Ag2PdSe2 (Immm)

This crystal was built from K2PdSe2 (Immm) by replacing K by Ag.

VASP relaxed the cell in r2SCAN, with PBE PAW potentials (Se, Pd, Ag), a 450 eV cutoff, Gaussian smearing of 0.1 eV. A copy was also relaxed with PBEsol (VASP) and the machine-learned potential PET-OMAD-S.

Computing times, on virtual CPUs of a shared Intel Xeon server
Method | k-points | One run
r2SCAN (VASP) | 12×12×12 | 3 min on 4 CPUs
PBEsol (VASP) | 12×12×12 | 3.3 min on 1 CPU
HSE06 (VASP) | 6×6×6 | 29 min on 16 CPUs
PET-OMAD-S | n/a | under 1 s on 1 CPU
One run is the wall time to compute the 5-atom cell from scratch, at fixed geometry with those k-points, plus any analysis of its bands, orbitals and charges, which differs between methods.

The cell's proportions changed by 26% as it relaxed. A machine-learned potential finds that this structure, once disturbed, distorts and gains at least 77 meV per atom. The density of states is a broadened average over interpolated bands, and can be 20% or more from the value at the Fermi level itself.

The crystal is orthorhombic (Immm). Its primitive cell in fractional coordinates:
a, b, c = 5.563, 5.563, 5.563 Å; α, β, γ = 142.6°, 99.9°, 91.93°
Ag 0.3038 0.3038 0
Ag 0.6962 0.6962 0
Se 0.2464 0 0.2464
Se 0.7536 0 0.7536
Pd 0 0.5 0.5

At 0 K, PET-OMAD-S finds a vibration that is very soft or unstable.

Property | r2SCAN | PBEsol | PET-OMAD-S
Formation energy (eV/atom) | −0.127 | −0.055 | −0.082
Volume per atom (Å³) | 19.75 | 18.71 | 18.72
Density of states at E_F (states/eV per atom) | 0.38 | 0.49 | n/a

It has no band gap in r2SCAN, and the states at the Fermi level are mainly Se p, Pd d and Ag d.